Relaxed structures from a DFT study of Ti on Be's site in BeO (P63mc)

They can include metastable forms and reference structures, such as a clean host or a free molecule. Learned potentials proposed many of the starting structures, and made any amorphous part.

A periodic cell (Be111O112Ti, charge +2), relaxed in r2SCAN:
224
Lattice="-1.3454 11.6517 -4.3705 -9.4179 6.991 4.3705 9.4179 -2.3303 8.741" pbc="T T T"
O -1.346 8.547 -2.721
O -2.697 10.87 -2.723
O 0.005 10.87 -2.723
O -4.043 13.203 -2.722
Be -1.346 10.083 -2.166
Be -2.771 12.382 -2.127
O 0 3.299 -0.581
O -1.362 5.479 -0.534
O -2.695 7.782 -0.534
O 0 7.78 -0.533
O -4.038 10.101 -0.533
O -1.346 10.104 -0.533
O 1.345 10.101 -0.534
O -5.38 12.426 -0.533
O -2.696 12.425 -0.53
O -6.717 14.749 -0.535
Ti 0.002 1.556 -0.135
Be -1.434 3.996 0.026
Be -2.709 6.247 0.005
Be 0 6.246 0.007
Be -4.035 8.55 0.002
Be -1.346 8.55 0.007
Be 1.348 8.551 0.006
Be -5.378 10.877 0.003
Be -2.692 10.866 0.017
Be 0.001 10.866 0.017
Be -6.723 13.203 0.001
Be -4.044 13.208 0.016
Be -1.345 13.204 0.013
Be -8.054 15.503 0.003
Be -5.377 15.533 0.005
Be -9.366 17.733 0.025
O -1.346 3.892 1.65
O -6.709 8.55 1.638
O -8.059 10.889 1.638
O -1.346 13.205 1.648
O 0 1.554 1.696
O -4.034 3.883 1.65
O 1.346 3.891 1.65
O -5.38 6.213 1.654
O -2.692 6.22 1.655
O 0 6.218 1.654
O 2.692 6.218 1.655
O -4.029 8.547 1.651
O -1.343 8.547 1.654
O 1.345 8.546 1.654
O 4.035 8.546 1.654
O -5.38 10.876 1.655
O -2.69 10.875 1.655
O -0.004 10.875 1.654
O 2.682 10.876 1.65
O -9.418 13.208 1.654
O -6.721 13.21 1.651
O -4.035 13.206 1.654
O -8.069 15.532 1.653
O -5.379 15.536 1.651
Be 1.426 0.73 2.244
Be -2.704 3.115 2.205
Be 2.704 3.114 2.205
Be 0 3.2 2.246
Be -4.031 5.439 2.19
Be 4.034 5.435 2.189
Be -1.349 5.467 2.201
Be 1.35 5.466 2.201
Be -5.351 7.763 2.177
Be -2.683 7.775 2.191
Be 0 7.777 2.192
Be 2.685 7.771 2.19
Be -6.712 10.107 2.17
Be -4.03 10.1 2.188
Be -1.346 10.098 2.194
Be 1.337 10.098 2.189
Be 4.006 10.094 2.176
Be -5.378 12.432 2.187
Be -2.69 12.428 2.19
Be -0.002 12.427 2.19
Be -8.062 12.458 2.177
Be -9.415 14.763 2.19
Be -6.719 14.761 2.188
Be -4.038 14.758 2.187
Be -8.05 17.071 2.198
O 1.35 0.773 3.841
O 4.036 0.778 3.837
O -2.685 3.105 3.839
O 0 3.113 3.844
O 2.685 3.103 3.839
O 5.379 3.107 3.838
O -6.701 5.402 3.834
O -4.025 5.432 3.838
O -1.341 5.437 3.841
O 1.342 5.436 3.841
O 4.026 5.425 3.838
O -7.906 7.67 3.788
O 5.356 7.732 3.834
O -5.338 7.763 3.835
O -2.676 7.766 3.841
O 0 7.765 3.842
O 2.681 7.762 3.841
O -6.735 10.094 3.841
O -4.035 10.097 3.839
O -1.349 10.096 3.841
O 1.331 10.095 3.839
O 3.994 10.094 3.835
O -5.382 12.43 3.839
O -2.691 12.428 3.838
O -0.002 12.428 3.838
O -8.055 12.469 3.836
O -6.722 14.772 3.838
O -4.039 14.758 3.836
Be -2.693 15.515 4.349
Be 4.034 -0.775 4.373
Be 2.699 1.555 4.387
Be 5.378 1.559 4.37
Be -1.352 3.892 4.389
Be 1.353 3.891 4.389
Be 4.034 3.879 4.375
Be -5.355 6.199 4.374
Be -2.683 6.215 4.377
Be 0.001 6.218 4.38
Be 2.686 6.21 4.377
Be 5.363 6.181 4.373
Be 6.675 8.412 4.395
Be -3.998 8.546 4.374
Be -1.337 8.546 4.376
Be 1.337 8.543 4.375
Be 4.01 8.53 4.373
Be -6.586 8.565 4.395
Be -5.354 10.889 4.375
Be -2.686 10.876 4.373
Be -0.009 10.874 4.372
Be 2.652 10.874 4.373
Be 5.241 10.897 4.395
Be -7.984 10.986 4.397
Be -6.707 13.238 4.375
Be -4.033 13.203 4.369
Be -1.346 13.197 4.368
Be 1.341 13.201 4.368
Be -5.381 15.541 4.369
O 6.709 -0.771 6.009
O 2.689 1.553 6.024
O 5.379 1.555 6.025
O -1.346 3.887 6.031
O 1.345 3.886 6.031
O 4.034 3.881 6.023
O 6.722 3.891 6.02
O -5.378 6.213 6.022
O -2.686 6.214 6.029
O 0 6.214 6.036
O 2.688 6.211 6.029
O 5.376 6.211 6.022
O -6.721 8.541 6.019
O -4.031 8.545 6.023
O -1.341 8.544 6.03
O 1.342 8.543 6.029
O 4.033 8.542 6.021
O -5.385 10.871 6.021
O -2.692 10.874 6.023
O -0.003 10.875 6.024
O 2.686 10.872 6.022
O -4.04 13.197 6.02
O -1.346 13.202 6.024
O 1.348 13.198 6.02
O -2.696 15.517 6.008
Be 6.711 0.787 6.54
Be 8.062 3.136 6.547
Be -4.056 14.735 6.546
Be -1.346 14.739 6.539
Be 4.029 0.777 6.556
Be 0 3.103 6.555
Be 2.693 3.104 6.558
Be 5.377 3.112 6.555
Be -4.03 5.434 6.555
Be -1.345 5.439 6.557
Be 1.345 5.437 6.556
Be 4.033 5.43 6.556
Be 6.721 5.44 6.558
Be 5.358 7.749 6.567
Be -5.353 7.759 6.568
Be -2.685 7.769 6.554
Be 0 7.769 6.555
Be 2.685 7.765 6.553
Be -4.031 10.098 6.559
Be -1.346 10.1 6.554
Be 1.338 10.099 6.555
Be 4.009 10.087 6.567
Be -2.693 12.422 6.554
Be 0.001 12.421 6.554
Be 2.69 12.422 6.557
O 7.907 -1.65 8.159
O 4.035 0.776 8.209
O 6.735 0.774 8.212
O 0 3.102 8.204
O 2.693 3.105 8.207
O 5.382 3.11 8.21
O -4.037 5.44 8.205
O -1.34 5.441 8.232
O 1.34 5.44 8.232
O 4.038 5.436 8.206
O -2.694 7.771 8.205
O 0 7.762 8.233
O 2.695 7.77 8.204
O -1.347 10.102 8.207
O 1.345 10.1 8.206
O -2.694 12.427 8.208
O 0.002 12.427 8.209
O -1.346 14.767 8.211
Be 5.355 1.569 8.745
Be 1.348 3.863 8.719
Be 4.035 3.885 8.739
Be -2.709 6.224 8.72
Be 0 6.215 8.703
Be 2.71 6.222 8.72
Be -1.361 8.558 8.719
Be 1.361 8.557 8.72
Be -2.696 10.873 8.739
Be 0 10.873 8.738
Be -1.346 13.174 8.744
O 1.35 3.865 10.379
O -1.359 8.559 10.379
O 0 6.214 10.523
Be -1.422 5.393 10.807
Be 1.422 5.393 10.807
Be 0 7.857 10.808
Be 2.71 3.083 10.916

A periodic cell (Be111O112Ti, atomic moments summing to 1.8 μB), relaxed in r2SCAN:
224
Lattice="-1.3454 11.6517 -4.3705 -9.4179 6.991 4.3705 9.4179 -2.3303 8.741" pbc="T T T"
O -1.348 8.546 -2.722
O -2.699 10.869 -2.722
O 0.006 10.869 -2.722
O -4.045 13.202 -2.721
Be -1.347 10.101 -2.188
Be -2.7 12.422 -2.144
O -0.001 3.462 -0.623
O -1.382 5.517 -0.536
O -2.701 7.792 -0.536
O 0 7.792 -0.535
O -4.042 10.1 -0.534
O -1.348 10.106 -0.533
O 1.347 10.101 -0.534
O -5.383 12.423 -0.533
O -2.709 12.417 -0.499
O -6.71 14.738 -0.536
Ti 0.001 1.553 -0.193
Be -1.372 3.988 -0.001
Be -0.001 6.249 -0.004
Be -2.709 6.25 0.004
Be -4.04 8.554 -0.001
Be -1.348 8.557 -0.001
Be 1.35 8.555 0
Be -5.381 10.875 0.002
Be -2.696 10.872 0.012
Be 0.001 10.873 0.012
Be -6.721 13.197 0
Be -4.039 13.201 0.012
Be -1.346 13.204 0
Be -8.051 15.498 0.003
Be -5.37 15.526 -0.002
Be -9.34 17.79 -0.002
O -4.034 3.881 1.65
O 0 6.219 1.65
O -4.024 8.548 1.649
O -6.695 8.553 1.626
O -8.049 10.899 1.626
O 2.676 10.877 1.648
O -6.718 13.214 1.649
O -5.378 15.537 1.649
O -1.346 3.892 1.65
O 1.346 3.891 1.65
O -5.377 6.21 1.653
O -2.692 6.222 1.656
O 2.695 6.219 1.658
O -1.342 8.546 1.652
O 1.345 8.546 1.653
O 4.032 8.544 1.654
O -5.378 10.877 1.655
O -2.691 10.872 1.661
O -0.006 10.871 1.66
O -9.419 13.211 1.653
O -4.038 13.207 1.66
O -1.346 13.204 1.656
O -8.066 15.53 1.655
O -0.001 1.553 1.855
Be 1.353 0.771 2.226
Be -2.687 3.105 2.184
Be 0 3.116 2.229
Be 2.686 3.102 2.184
Be -4.028 5.434 2.187
Be -1.345 5.444 2.189
Be 1.345 5.443 2.191
Be 4.031 5.427 2.187
Be -5.354 7.766 2.184
Be -2.682 7.772 2.189
Be 0.001 7.77 2.186
Be 2.686 7.768 2.191
Be -6.725 10.1 2.179
Be -4.034 10.099 2.188
Be -1.348 10.097 2.192
Be 1.335 10.098 2.189
Be 4.008 10.098 2.185
Be -5.38 12.43 2.188
Be -2.69 12.428 2.187
Be -0.003 12.428 2.187
Be -8.06 12.453 2.184
Be -9.417 14.767 2.186
Be -6.719 14.764 2.188
Be -4.038 14.759 2.189
Be -8.066 17.086 2.188
O -7.765 7.589 3.746
O 6.421 9.92 3.747
O 4.041 0.777 3.838
O -2.682 3.101 3.839
O 2.683 3.098 3.839
O 5.379 3.104 3.837
O -6.675 5.363 3.835
O -4.014 5.425 3.837
O -1.341 5.439 3.84
O 1.342 5.437 3.841
O 4.02 5.413 3.838
O 5.331 7.695 3.834
O -5.294 7.759 3.835
O -2.664 7.768 3.84
O 0.001 7.764 3.838
O 2.671 7.757 3.84
O -6.739 10.092 3.837
O -4.033 10.099 3.839
O -1.351 10.097 3.843
O 1.319 10.095 3.84
O 3.947 10.091 3.835
O -5.379 12.429 3.839
O -2.689 12.428 3.838
O -0.003 12.428 3.839
O -8.035 12.51 3.836
O -6.714 14.781 3.838
O -4.04 14.756 3.835
O 1.363 0.765 3.871
O 0 3.127 3.875
Be 4.034 -0.774 4.37
Be 2.694 1.549 4.383
Be 5.381 1.554 4.372
Be -1.345 3.889 4.385
Be 1.346 3.887 4.386
Be 4.027 3.871 4.371
Be -5.352 6.197 4.365
Be -2.679 6.214 4.373
Be 0 6.213 4.376
Be 2.683 6.205 4.374
Be 5.359 6.179 4.373
Be -6.624 8.514 4.369
Be -3.996 8.544 4.374
Be -1.334 8.544 4.377
Be 1.335 8.542 4.375
Be 4.008 8.528 4.365
Be 6.651 8.469 4.369
Be 5.279 10.844 4.369
Be -5.379 10.874 4.371
Be -2.692 10.877 4.373
Be -0.012 10.876 4.373
Be 2.649 10.874 4.375
Be -8.048 10.98 4.37
Be -6.705 13.24 4.377
Be -4.034 13.2 4.37
Be -1.346 13.203 4.372
Be 1.344 13.203 4.37
Be -5.376 15.546 4.372
Be -2.691 15.522 4.361
O 6.695 -0.767 5.997
O 2.691 1.554 6.03
O 5.377 1.557 6.025
O -1.348 3.889 6.035
O 1.348 3.888 6.036
O 4.033 3.88 6.022
O 6.718 3.894 6.016
O -5.376 6.212 6.018
O -2.686 6.215 6.027
O 0 6.214 6.03
O 2.688 6.211 6.028
O 5.373 6.209 6.023
O -6.72 8.539 6.02
O -4.028 8.545 6.024
O -1.339 8.543 6.029
O 1.341 8.542 6.027
O 4.031 8.541 6.017
O -5.385 10.868 6.02
O -2.693 10.872 6.023
O -0.005 10.873 6.023
O 2.683 10.869 6.025
O -4.043 13.19 6.018
O -1.346 13.198 6.025
O 1.351 13.191 6.018
O -2.7 15.503 5.996
Be -1.346 14.753 6.549
Be 4.033 0.777 6.558
Be 6.723 0.779 6.55
Be 0 3.104 6.554
Be 2.692 3.105 6.56
Be 5.378 3.11 6.556
Be 8.059 3.132 6.554
Be -4.033 5.436 6.553
Be -1.341 5.44 6.568
Be 1.341 5.439 6.568
Be 4.034 5.431 6.556
Be 6.72 5.444 6.555
Be -5.374 7.765 6.559
Be -2.687 7.769 6.556
Be 0.001 7.762 6.566
Be 2.689 7.766 6.553
Be 5.373 7.764 6.558
Be -4.037 10.096 6.557
Be -1.347 10.099 6.555
Be 1.34 10.098 6.557
Be 4.03 10.092 6.559
Be -2.693 12.424 6.555
Be 0.001 12.424 6.556
Be 2.695 12.419 6.555
Be -4.052 14.734 6.554
O 4.032 0.777 8.208
O 6.736 0.771 8.208
O 0 3.101 8.2
O 2.693 3.105 8.206
O 5.378 3.112 8.209
O -4.037 5.441 8.201
O -1.34 5.441 8.229
O 1.341 5.44 8.229
O 4.037 5.435 8.203
O -2.693 7.771 8.2
O 0 7.761 8.228
O 2.694 7.769 8.198
O -1.347 10.101 8.203
O 1.343 10.1 8.204
O -2.694 12.423 8.206
O 0.001 12.422 8.208
O -1.345 14.768 8.207
Be 5.378 1.556 8.741
Be 1.345 3.87 8.733
Be 4.033 3.883 8.742
Be -2.701 6.222 8.732
Be 2.702 6.22 8.732
Be -1.356 8.552 8.732
Be 1.356 8.551 8.732
Be -2.694 10.874 8.739
Be -0.003 10.873 8.741
Be -1.347 13.2 8.739
Be 0 6.214 8.777
O 1.353 3.851 10.368
O -1.369 8.568 10.367
O 0 6.214 10.502
Be 2.706 3.082 10.924
Be -1.438 5.384 10.897
Be 1.438 5.383 10.896
Be 0 7.875 10.897

A periodic cell (Be111O112Ti, charge -2, atomic moments summing to 2.9 μB), relaxed in r2SCAN:
224
Lattice="-1.3454 11.6517 -4.3705 -9.4179 6.991 4.3705 9.4179 -2.3303 8.741" pbc="T T T"
O -1.346 8.529 -2.719
O 0.028 10.824 -2.676
O -2.702 10.858 -2.682
O -4.064 13.208 -2.717
Be -1.338 10.101 -2.182
Be -2.706 12.422 -2.145
O -0.092 3.464 -0.655
O -1.402 5.53 -0.533
O -2.703 7.794 -0.534
O 0.002 7.781 -0.528
O -4.046 10.092 -0.532
O -1.347 10.097 -0.519
O 1.359 10.088 -0.521
O -5.386 12.424 -0.535
O -2.729 12.408 -0.476
O -6.708 14.725 -0.533
Ti 0.153 1.462 -0.131
Be -1.393 3.972 -0.01
Be 0.012 6.212 -0.008
Be -2.717 6.255 0.007
Be 1.353 8.543 0.001
Be -4.042 8.553 0.002
Be -1.344 8.551 0.001
Be -5.375 10.877 -0.007
Be -2.697 10.867 0.011
Be 0.007 10.876 -0.005
Be 2.692 10.87 0
Be -6.723 13.191 0.005
Be -4.043 13.202 0.014
Be -8.057 15.503 0.008
Be -5.378 15.528 -0.002
Be -9.486 17.888 0.009
O -6.675 8.572 1.578
O -4.019 8.553 1.648
O -8.052 10.886 1.62
O -5.356 10.89 1.632
O 2.675 10.877 1.649
O -1.345 13.204 1.649
O -4.047 3.886 1.653
O -1.364 3.908 1.656
O 1.351 3.903 1.693
O -5.387 6.215 1.657
O -2.702 6.227 1.66
O 0 6.219 1.655
O 2.702 6.22 1.66
O -1.338 8.543 1.656
O 1.349 8.54 1.657
O 4.04 8.548 1.656
O -2.682 10.87 1.662
O -0.001 10.868 1.659
O -9.421 13.194 1.658
O -6.718 13.201 1.653
O -4.037 13.213 1.662
O -8.063 15.505 1.664
O -5.379 15.531 1.651
O -0.061 1.589 1.95
Be 1.319 0.789 2.123
Be -2.69 3.105 2.183
Be -0.005 3.124 2.227
Be 2.688 3.096 2.19
Be -4.044 5.44 2.195
Be -1.35 5.446 2.187
Be 1.352 5.439 2.183
Be 4.039 5.431 2.187
Be -5.368 7.777 2.216
Be -2.687 7.774 2.193
Be 0.004 7.764 2.185
Be 2.699 7.766 2.19
Be -6.706 10.105 2.167
Be -4.028 10.1 2.189
Be -1.342 10.096 2.187
Be 1.339 10.095 2.185
Be 4.018 10.103 2.191
Be -8.063 12.422 2.217
Be -5.376 12.429 2.192
Be -2.687 12.43 2.178
Be -0.003 12.427 2.174
Be -6.722 14.749 2.193
Be -9.416 14.753 2.191
Be -4.039 14.761 2.192
Be -8.061 17.073 2.187
O -7.624 7.506 3.594
O 6.372 9.997 3.713
O 4.049 0.766 3.847
O -2.684 3.104 3.843
O 5.377 3.098 3.835
O -6.668 5.332 3.843
O -4.012 5.423 3.839
O -1.34 5.445 3.843
O 1.348 5.447 3.847
O 4.028 5.419 3.838
O 5.357 7.715 3.837
O -5.264 7.765 3.841
O -2.652 7.769 3.841
O 0.009 7.766 3.839
O 2.684 7.761 3.839
O -6.633 10.148 3.782
O -4.004 10.106 3.837
O -1.34 10.095 3.84
O 1.317 10.094 3.838
O 3.931 10.1 3.835
O -5.361 12.446 3.839
O -2.687 12.427 3.831
O -0.002 12.425 3.83
O -8.044 12.476 3.843
O -6.713 14.768 3.844
O -4.035 14.763 3.836
O 1.365 0.761 3.872
O -0.001 3.149 3.898
O 2.689 3.104 3.852
Be 0.003 1.55 4.336
Be 2.689 1.541 4.364
Be 5.377 1.549 4.368
Be -1.346 3.893 4.386
Be 1.349 3.893 4.383
Be 4.03 3.875 4.369
Be -5.387 6.216 4.358
Be -2.685 6.215 4.37
Be 0.005 6.214 4.373
Be 2.694 6.212 4.369
Be 5.381 6.21 4.365
Be -4.006 8.543 4.375
Be -1.33 8.542 4.373
Be 1.348 8.541 4.37
Be 4.051 8.537 4.357
Be -6.787 8.591 4.38
Be 6.843 8.627 4.388
Be -8.09 10.733 4.392
Be -5.354 10.887 4.363
Be -2.683 10.876 4.368
Be -0.009 10.875 4.37
Be 2.647 10.876 4.373
Be 5.284 10.872 4.36
Be -6.724 13.204 4.373
Be -4.029 13.21 4.372
Be -1.346 13.197 4.36
Be 1.338 13.206 4.372
Be -5.376 15.538 4.377
Be -2.688 15.527 4.365
O 6.687 -0.756 5.978
O 2.689 1.555 6.026
O 5.365 1.561 6.019
O -1.354 3.893 6.035
O 1.351 3.89 6.036
O 4.033 3.883 6.019
O 6.712 3.888 6.016
O -5.37 6.204 6.025
O -2.684 6.212 6.025
O 0.002 6.214 6.027
O 2.692 6.213 6.022
O 5.378 6.205 6.02
O -4.011 8.546 6.029
O -1.333 8.539 6.025
O 1.345 8.539 6.021
O 4.035 8.544 6.015
O -5.373 10.876 6.022
O -2.687 10.866 6.019
O -0.001 10.862 6.019
O 2.675 10.87 6.024
O -4.032 13.195 6.019
O -1.346 13.173 5.998
O 1.343 13.184 6.016
O -2.692 15.508 5.99
O -6.674 8.542 6.066
Be 6.714 0.782 6.548
Be -0.003 3.102 6.543
Be -4.038 5.434 6.549
Be 4.041 5.434 6.55
Be 2.699 7.771 6.545
Be 5.384 7.763 6.548
Be -1.341 14.735 6.535
Be 4.027 0.778 6.555
Be 2.694 3.104 6.552
Be 5.374 3.11 6.558
Be 8.057 3.118 6.562
Be -1.342 5.44 6.567
Be 1.346 5.439 6.563
Be 6.724 5.443 6.554
Be -5.367 7.76 6.555
Be -2.686 7.767 6.552
Be 0.005 7.761 6.565
Be -4.037 10.092 6.553
Be -1.345 10.094 6.554
Be 1.343 10.093 6.558
Be 4.03 10.096 6.553
Be -2.69 12.418 6.553
Be 0 12.416 6.557
Be 2.687 12.421 6.561
Be -4.028 14.75 6.583
O -1.34 14.646 8.15
O 4.018 0.781 8.207
O 6.689 0.798 8.2
O -0.004 3.097 8.185
O 2.696 3.102 8.194
O 5.365 3.12 8.21
O -4.033 5.433 8.2
O -1.339 5.441 8.219
O 1.343 5.439 8.211
O 4.04 5.432 8.192
O -2.693 7.769 8.192
O 0.001 7.759 8.216
O 2.696 7.775 8.184
O -1.348 10.092 8.198
O 1.344 10.089 8.202
O -2.698 12.397 8.201
O 0.008 12.387 8.207
Be 5.363 1.563 8.741
Be 1.344 3.861 8.714
Be -2.701 6.221 8.729
Be 2.71 6.225 8.715
Be -1.357 8.545 8.73
Be 1.354 8.543 8.737
Be -2.699 10.865 8.738
Be 0.001 10.857 8.749
Be -1.343 13.168 8.732
Be 4.026 3.888 8.751
Be 0.003 6.211 8.78
O 1.347 3.824 10.319
O -1.385 8.564 10.35
O 0.005 6.209 10.459
Be 1.456 5.373 10.846
Be -1.419 5.406 10.914
Be -0.011 7.844 10.916
Be 2.688 3.089 10.957

A periodic cell (Be111O112Ti, charge -4), relaxed in r2SCAN:
224
Lattice="-1.3454 11.6517 -4.3705 -9.4179 6.991 4.3705 9.4179 -2.3303 8.741" pbc="T T T"
O -1.342 8.521 -2.716
O -2.697 10.807 -2.612
O 0.008 10.803 -2.61
O -4.1 13.235 -2.614
Be -2.696 12.426 -2.194
Be -1.347 10.063 -2.138
O -1.388 5.509 -0.532
O -2.702 7.787 -0.537
O 0.005 7.778 -0.533
O -4.053 10.088 -0.523
O -1.344 10.085 -0.494
O 1.365 10.088 -0.513
O -5.403 12.425 -0.524
O -2.712 12.419 -0.504
O -6.722 14.742 -0.538
O 0 3.478 -0.213
Be -2.714 6.241 -0.012
Be 0.003 6.211 -0.018
Be -1.348 8.541 0.001
Be 1.357 8.544 -0.001
Be -4.054 8.552 0.004
Be -2.707 10.872 0.011
Be 0.008 10.873 0.004
Be -6.733 13.193 0.007
Be -4.051 13.197 0.01
Be -8.064 15.505 -0.009
Be -5.393 15.539 -0.001
Be -1.379 3.985 0.105
Be 1.379 3.981 0.106
Be -5.403 10.867 0.062
Be -9.352 17.789 0.108
O -5.388 6.219 1.644
O 2.708 6.237 1.65
O -6.714 8.519 1.576
O -4.037 8.549 1.642
O -1.343 8.543 1.647
O 1.35 8.547 1.645
O 4.043 8.554 1.643
O -8.086 10.909 1.576
O -5.276 10.941 1.622
O 2.693 10.878 1.649
O -9.417 13.206 1.646
O -6.724 13.213 1.647
O -4.031 13.23 1.65
O -1.349 13.203 1.635
O -5.386 15.545 1.643
O -4.062 3.898 1.652
O -2.707 6.235 1.651
O 0.003 6.219 1.651
O -2.669 10.874 1.653
O 0.005 10.872 1.65
O -8.063 15.518 1.658
O 0 1.551 1.795
O -1.406 3.929 1.756
O 1.408 3.929 1.757
Be 1.349 0.774 2.177
Be -2.728 3.125 2.225
Be 0.001 3.11 2.161
Be 2.729 3.123 2.225
Be -4.063 5.447 2.171
Be 4.061 5.444 2.166
Be -1.362 5.463 2.203
Be 1.367 5.462 2.204
Be -5.427 7.794 2.172
Be -2.71 7.785 2.169
Be 0.004 7.773 2.168
Be 2.717 7.787 2.17
Be -4.072 10.12 2.166
Be -1.345 10.109 2.172
Be 1.358 10.114 2.172
Be 4.083 10.129 2.178
Be -8.071 12.386 2.174
Be -5.382 12.395 2.169
Be -2.695 12.433 2.173
Be -0.004 12.436 2.177
Be -9.418 14.74 2.177
Be -6.721 14.747 2.183
Be -4.036 14.759 2.171
Be -8.06 17.068 2.216
Be -7.359 9.738 2.428
O 4.053 0.761 3.847
O 0 3.121 3.844
O 5.389 3.113 3.821
O -6.694 5.364 3.839
O -4.037 5.438 3.824
O 4.037 5.421 3.817
O -1.348 5.464 3.84
O 1.353 5.462 3.841
O 5.351 7.7 3.836
O -5.305 7.775 3.836
O -2.677 7.784 3.812
O 0.007 7.784 3.813
O 2.697 7.777 3.811
O -4.032 10.105 3.829
O -1.348 10.112 3.817
O 1.327 10.111 3.815
O 3.96 10.109 3.839
O -5.375 12.434 3.835
O -2.698 12.431 3.813
O 0.005 12.43 3.815
O -8.026 12.497 3.841
O -6.709 14.778 3.834
O -4.043 14.755 3.81
O 1.36 0.764 3.865
O -2.712 3.115 3.863
O 2.711 3.105 3.863
Ti -9.416 8.544 3.912
O -6.749 10.087 3.92
O -7.754 7.581 4.147
O 6.406 9.916 4.15
Be -0.003 1.549 4.345
Be -1.347 3.878 4.345
Be 1.35 3.876 4.346
Be -2.707 6.233 4.342
Be 0.004 6.231 4.346
Be 2.715 6.228 4.341
Be -1.348 8.565 4.334
Be 1.364 8.563 4.333
Be -5.393 10.871 4.336
Be 4.057 -0.775 4.385
Be 2.704 1.541 4.38
Be 5.4 1.552 4.425
Be 4.05 3.876 4.377
Be -5.393 6.22 4.353
Be 5.378 6.189 4.356
Be -4.015 8.559 4.359
Be 4.052 8.556 4.353
Be -2.7 10.891 4.361
Be -0.008 10.892 4.361
Be 2.664 10.887 4.359
Be -6.7 13.231 4.36
Be -4.028 13.211 4.361
Be -1.346 13.218 4.409
Be -5.36 15.552 4.367
Be -6.631 8.523 4.478
Be 6.662 8.472 4.479
Be 5.284 10.859 4.48
O -2.721 15.541 5.945
O 2.669 1.55 6.02
O 5.274 1.623 5.986
O -1.348 3.873 5.971
O 1.348 3.867 5.971
O 4.027 3.91 6.014
O 6.723 3.887 6.009
O -5.387 6.214 6.018
O -2.717 6.231 5.966
O 0.002 6.227 5.971
O 2.718 6.234 5.965
O 5.381 6.2 6.015
O -4.024 8.546 6.014
O -1.358 8.563 5.958
O 1.371 8.562 5.959
O 4.046 8.552 6.013
O -5.359 10.887 6.016
O -2.702 10.861 6.004
O 0.009 10.853 6.001
O 2.675 10.882 6.016
O -1.344 13.077 5.972
O -4.03 13.209 6.006
O 1.339 13.203 6.009
O -6.665 8.572 6.126
Be 4.07 0.8 6.539
Be 0 3.102 6.532
Be 2.699 3.102 6.536
Be 5.383 3.074 6.536
Be 8.071 3.065 6.54
Be -4.044 5.444 6.544
Be -1.387 5.421 6.454
Be 1.393 5.417 6.453
Be 4.041 5.437 6.547
Be 6.728 5.424 6.545
Be -2.687 7.779 6.54
Be 0.005 7.826 6.454
Be 2.701 7.777 6.535
Be -1.35 10.114 6.532
Be 1.342 10.107 6.541
Be -0.033 12.448 6.529
Be 2.672 12.438 6.545
Be -2.656 12.45 6.53
Be -3.989 14.784 6.542
Be 5.371 7.749 6.59
Be -5.358 7.769 6.59
Be -4.027 10.101 6.55
Be 4.012 10.1 6.59
Be 7.362 0.416 6.8
Be -1.344 15.493 6.799
O -1.411 5.405 8.024
O 1.414 5.402 8.024
O 0.002 7.853 8.023
O 4.031 0.782 8.205
O 0 3.108 8.161
O 2.698 3.099 8.177
O 5.375 3.115 8.205
O -4.041 5.44 8.181
O 4.046 5.435 8.185
O -2.683 7.775 8.166
O 2.687 7.77 8.164
O -1.348 10.116 8.174
O 1.346 10.115 8.181
O -2.689 12.425 8.2
O 0.001 12.422 8.202
O 6.748 0.77 8.291
Be 0.002 6.22 8.305
O -1.345 14.783 8.29
Be 2.687 1.562 8.733
Be 5.389 1.552 8.708
Be -1.336 3.893 8.713
Be 1.34 3.89 8.713
Be 4.026 3.886 8.732
Be -2.676 6.224 8.717
Be 2.681 6.218 8.715
Be -1.339 8.546 8.716
Be 1.343 8.543 8.716
Be -2.686 10.874 8.732
Be -0.004 10.872 8.732
Be -1.344 13.217 8.707
O 0.003 6.221 9.755
O 1.377 3.886 10.315
O -2.705 6.194 10.317
O -1.325 8.578 10.318
Be -1.082 5.59 10.759
Be 1.087 5.592 10.761
Be 0.002 7.472 10.76
Be 2.646 3.13 10.912
